Relaxed structures: GdScFe4

In GdScFe4, one Sc atom in 4 was replaced by Ti or Zr. All runs used one cell of 24 atoms, in which the atoms and the lattice relaxed.

Zr substituting for Sc in GdScFe4 (F-43m), 1 in 4, spin-polarized, not the ground state, relaxed in PBEsol (VASP):
{"group": "P-43m", "cell": {"a": 7.001}, "sites": [["Fe", "4e", 0.3739, 0.3739, 0.3739], ["Fe", "12i", 0.1245, 0.1245, 0.3736], ["Gd", "4e", 0.2524, 0.2524, 0.7476], ["Sc", "3c", 0, 0.5, 0.5], ["Zr", "1a", 0, 0, 0]]}
